Relaxed structures: CoNi3Ge2Si2

A uniaxial stress strained CoNi3Ge2Si2 along [010]. Positive strain is tensile. Indices refer to the conventional cell of the ordered crystal (Pm). The atoms and the rest of the lattice relaxed, so that the only stress is the imposed one.

CoNi3Ge2Si2 (Pm), relaxed in PBEsol (VASP):
{"group": "Pm", "cell": {"a": 5.249, "b": 3.278, "c": 5.745, "beta": 90.17}, "sites": [["Co", "1a", 0.5015, 0, 0.2999], ["Ge", "1a", 0.1894, 0, 0.5813], ["Ge", "1b", 0.8058, 0.5, 0.4116], ["Ni", "1a", 0.0126, 0, 0.1796], ["Ni", "1b", 0.4991, 0.5, 0.7001], ["Ni", "1b", 0.9897, 0.5, 0.8195], ["Si", "1a", 0.6805, 0, 0.9287], ["Si", "1b", 0.3213, 0.5, 0.0793]]}

CoNi3Ge2Si2 (Pm), -3% uniaxial strain along [010], relaxed in PBEsol (VASP):
{"group": "Pm", "cell": {"a": 5.335, "b": 3.18, "c": 5.806, "beta": 90.18}, "sites": [["Co", "1a", 0.5003, 0, 0.3], ["Ge", "1a", 0.1903, 0, 0.5761], ["Ge", "1b", 0.805, 0.5, 0.417], ["Ni", "1a", 0.0119, 0, 0.179], ["Ni", "1b", 0.5003, 0.5, 0.7006], ["Ni", "1b", 0.9904, 0.5, 0.8194], ["Si", "1a", 0.6818, 0, 0.9335], ["Si", "1b", 0.3201, 0.5, 0.0744]]}

CoNi3Ge2Si2 (Pm), -1.5% uniaxial strain along [010], relaxed in PBEsol (VASP):
{"group": "Pm", "cell": {"a": 5.293, "b": 3.229, "c": 5.774, "beta": 90.18}, "sites": [["Co", "1a", 0.5009, 0, 0.3], ["Ge", "1a", 0.1899, 0, 0.5787], ["Ge", "1b", 0.8054, 0.5, 0.4144], ["Ni", "1a", 0.0122, 0, 0.1793], ["Ni", "1b", 0.4996, 0.5, 0.7003], ["Ni", "1b", 0.9901, 0.5, 0.8194], ["Si", "1a", 0.6811, 0, 0.9311], ["Si", "1b", 0.3207, 0.5, 0.0768]]}

CoNi3Ge2Si2 (Pm), +1.5% uniaxial strain along [010], relaxed in PBEsol (VASP):
{"group": "Pm", "cell": {"a": 5.204, "b": 3.327, "c": 5.715, "beta": 90.16}, "sites": [["Co", "1a", 0.5022, 0, 0.2996], ["Ge", "1a", 0.1891, 0, 0.5839], ["Ge", "1b", 0.8062, 0.5, 0.4088], ["Ni", "1a", 0.0128, 0, 0.1801], ["Ni", "1b", 0.4983, 0.5, 0.7], ["Ni", "1b", 0.9895, 0.5, 0.8196], ["Si", "1a", 0.6799, 0, 0.926], ["Si", "1b", 0.3219, 0.5, 0.0821]]}

CoNi3Ge2Si2 (Pm), +3% uniaxial strain along [010], relaxed in PBEsol (VASP):
{"group": "Pm", "cell": {"a": 5.164, "b": 3.376, "c": 5.684, "beta": 90.12}, "sites": [["Co", "1a", 0.5031, 0, 0.2993], ["Ge", "1a", 0.1888, 0, 0.5866], ["Ge", "1b", 0.8065, 0.5, 0.406], ["Ni", "1a", 0.013, 0, 0.1806], ["Ni", "1b", 0.4975, 0.5, 0.6998], ["Ni", "1b", 0.9893, 0.5, 0.8196], ["Si", "1a", 0.6793, 0, 0.9232], ["Si", "1b", 0.3225, 0.5, 0.0848]]}

CoNi3Ge2Si2 (Pm), +3% uniaxial strain along [010], other dimensions held, relaxed in PBEsol (VASP):
{"group": "Pm", "cell": {"a": 5.248, "b": 3.376, "c": 5.744, "beta": 90.17}, "sites": [["Co", "1a", 0.5014, 0, 0.2983], ["Ge", "1a", 0.1904, 0, 0.5848], ["Ge", "1b", 0.8046, 0.5, 0.4075], ["Ni", "1a", 0.0122, 0, 0.1809], ["Ni", "1b", 0.4991, 0.5, 0.701], ["Ni", "1b", 0.9904, 0.5, 0.8192], ["Si", "1a", 0.6807, 0, 0.9254], ["Si", "1b", 0.3212, 0.5, 0.083]]}
